Relaxed structures: ZrTi2GeO8

In ZrTi2GeO8, a fraction x of the Ti atoms was replaced by Hf. Every composition used one cell of 12 atoms with 2 of these sites, and the atoms and the lattice relaxed.

ZrHfTiGeO8 (Pm), relaxed in PBEsol (VASP):
{"group": "Pm", "cell": {"a": 6.208, "b": 3.865, "c": 9.144, "beta": 90.01}, "sites": [["Ge", "1a", 0.5021, 0, 0.8614], ["Hf", "1b", 0.498, 0.5, 0.1352], ["O", "1a", 0.2632, 0, 0.7614], ["O", "1a", 0.4989, 0, 0.0652], ["O", "1a", 0.7443, 0, 0.7653], ["O", "1a", 0.999, 0, 0.4106], ["O", "1b", 0.0003, 0.5, 0.5772], ["O", "1b", 0.2386, 0.5, 0.2525], ["O", "1b", 0.5012, 0.5, 0.9075], ["O", "1b", 0.7544, 0.5, 0.2555], ["Ti", "1b", 0.998, 0.5, 0.3629], ["Zr", "1a", 0.0018, 0, 0.6451]]}

ZrHf2GeO8 (Pmm2), relaxed in r2SCAN (VASP):
{"group": "Pmm2", "cell": {"a": 3.923, "b": 6.309, "c": 9.324}, "sites": [["Ge", "1b", 0, 0.5, 0.1393], ["Hf", "1c", 0.5, 0, 0.6368], ["Hf", "1d", 0.5, 0.5, 0.8753], ["O", "1a", 0, 0, 0.5765], ["O", "1b", 0, 0.5, 0.9415], ["O", "1c", 0.5, 0, 0.4102], ["O", "1d", 0.5, 0.5, 0.0984], ["O", "2g", 0, 0.2608, 0.2328], ["O", "2h", 0.5, 0.2505, 0.756], ["Zr", "1a", 0, 0, 0.3444]]}

ZrHf2GeO8 (Pmm2), relaxed in PBEsol (VASP):
{"group": "Pmm2", "cell": {"a": 3.917, "b": 6.304, "c": 9.329}, "sites": [["Ge", "1b", 0, 0.5, 0.1399], ["Hf", "1c", 0.5, 0, 0.6362], ["Hf", "1d", 0.5, 0.5, 0.8747], ["O", "1a", 0, 0, 0.5759], ["O", "1b", 0, 0.5, 0.9414], ["O", "1c", 0.5, 0, 0.4103], ["O", "1d", 0.5, 0.5, 0.0978], ["O", "2g", 0, 0.2603, 0.2339], ["O", "2h", 0.5, 0.2505, 0.7554], ["Zr", "1a", 0, 0, 0.345]]}
